Relaxed structures: In3Ga2AlP6

In In3Ga2AlP6, one P atom in 18 (site 4 of 6) was replaced by C or N. All runs used one cell of 36 atoms, in which the atoms and the lattice relaxed.

C substituting for P (site 4 of 6) in In3Ga2AlP6 (Cm), 1 in 18, relaxed in PBE:
36
Lattice="-7.4529 5.9846 -0.0025 7.4529 5.9846 0.0025 2.617 0 -9.251" pbc="T T T"
In 6.674 3.99 -8.783
In -0.787 6.016 -8.783
In 6.666 7.948 -8.78
In 3.114 9.974 -8.24
In 3.055 2.229 -8.056
In 3.055 5.75 -8.056
C 2.842 3.99 -6.714
P -4.596 6.016 -6.733
P 2.857 7.948 -6.731
P -0.336 2.029 -6.242
P -0.336 5.951 -6.242
P -0.468 9.974 -6.227
Ga 1.077 3.99 -5.733
Ga 8.219 5.971 -5.588
Ga 0.766 7.993 -5.59
In 4.536 3.99 -5.269
In -2.643 5.98 -5.098
In 4.81 7.984 -5.096
P -2.92 3.99 -3.555
P 4.529 5.954 -3.584
P -2.924 8.01 -3.587
P 1.126 3.99 -3.28
P -6.345 5.989 -3.218
P 1.108 7.975 -3.215
Ga 2.342 2.007 -2.565
Ga 2.342 5.972 -2.565
Ga 2.332 9.974 -2.582
Al -1.023 3.99 -2.123
Al 6.413 5.991 -2.112
Al -1.04 7.973 -2.114
P -1.19 2.006 -0.803
P -1.19 5.973 -0.803
P -1.221 9.974 -0.843
P -4.758 3.99 -0.236
P 2.613 5.965 -0.191
P -4.84 7.999 -0.193

N substituting for P (site 4 of 6) in In3Ga2AlP6 (Cm), 1 in 18, relaxed in PBE:
36
Lattice="-7.4402 6.0033 -0.0149 7.4402 6.0033 0.0149 2.5971 0 -9.2137" pbc="T T T"
In 6.655 4.002 -8.753
In -0.824 6.03 -8.766
In 6.617 7.978 -8.751
In 3.091 10.006 -8.199
In 3.027 2.202 -8.025
In 3.027 5.802 -8.025
N 2.827 4.002 -6.69
P -4.591 6.039 -6.7
P 2.849 7.969 -6.685
P -0.312 2.037 -6.239
P -0.312 5.968 -6.239
P -0.482 10.006 -6.213
Ga 1.055 4.002 -5.716
Ga 0.747 8.018 -5.562
Ga 8.187 5.989 -5.547
In 4.537 4.002 -5.201
In -2.624 5.978 -5.076
In 4.816 8.03 -5.062
P 4.507 5.991 -3.574
P -2.934 8.017 -3.589
P -2.92 4.002 -3.544
P 1.144 4.002 -3.278
P -6.345 6.006 -3.211
P 1.096 8.002 -3.196
Ga 2.317 2.004 -2.55
Ga 2.317 6.001 -2.55
Ga 2.311 10.006 -2.57
Al -1.026 4.002 -2.133
Al 6.393 6.006 -2.09
Al -1.047 8.002 -2.104
P -1.194 2.025 -0.805
P -1.194 5.979 -0.805
P -1.213 10.006 -0.844
P -4.754 4.002 -0.244
P 2.613 5.969 -0.175
P -4.827 8.038 -0.19
